Computed properties of Cu2AgB (R3m)

This crystal was modelled from Pd2AgB (R3m) by replacing Pd by Cu.

How was it computed?
r2SCAN: meta-GGA DFT, gave the structure
PBEsol: plane-wave DFT, relaxed for itself

Computing times, on virtual CPUs of a shared AMD EPYC server
Method | k-points | One run
r2SCAN | 14×14×14 | 98 s on 1 CPU
PBEsol | 14×14×14 | 54 s on 1 CPU
r2SCAN+SOC | 14×14×14 | 2.9 min on 2 CPUs
HSE06 | 11×11×11 | 47 s on 6 CPUs
HISS | 11×11×11 | 57 s on 6 CPUs
One run is the wall time to compute the 4-atom cell from scratch, at fixed geometry with those k-points, plus any analysis of its bands, orbitals and charges, which differs between methods.

A machine-learned potential finds that this structure, once disturbed, distorts and gains at least 242 meV per atom. The plasma energy is the unscreened one, from the bands' slopes on the Fermi surface, which was sampled on a fine grid of its own, and not on the k-mesh. It is not the plasmon's energy, which is shifted by transitions between bands. Among metals that have been measured, Drude fits to optical data mostly come within 10% of such values for simple and noble metals. They are up to about 40% lower for transition metals and their compounds, and lower still for strongly correlated ones. The mean over directions is a root mean square. The product ρλ of resistivity and mean free path follows from the Fermi surface alone, which was sampled on a fine grid of its own, and not on the k-mesh. It assumes one mean free path λ for all electrons, and gives neither ρ nor λ by itself. The smaller it is, the less resistivity a thin film's or wire's surfaces add. As a guide to real films it is rough: among metals that have been measured, fits to resistivity against thickness match it for some, and are larger for most, at times tenfold. The mean over directions is a harmonic one.

Where are the atoms?
The crystal is trigonal (R3m). Its primitive cell in fractional coordinates:
a, b, c = 2.754, 2.754, 7.499 Å; α, β, γ = 100.58°, 90°, 120°
B 0.6106 0.2212 0.8318
Cu 0.0065 0.0129 0.0194
Cu 0.2147 0.4293 0.644
Ag 0.4436 0.8873 0.3309

What is known of its stability?
At 0 K, PBEsol finds no imaginary vibration at the zone centre, though the machine-learned potential PET-OMat-S finds it unstable, with imaginary vibration in a supercell of 64 atoms (down to 153i cm⁻¹). In r2SCAN it is unstable against its elements.

What does the calculation predict?
Property | r2SCAN | PBEsol
Formation energy (eV/atom) | 0.440 | 0.392
Volume per atom (Å³) | 12.03 | 11.68
Drude plasma energy (mean over directions), in eV | 6.56 | 6.49
Resistivity times mean free path, ρλ (mean over directions), in 10⁻¹⁶ Ω m² | 10.3 | 9.8

It has no band gap in r2SCAN. It has none in HSE06 or HISS either.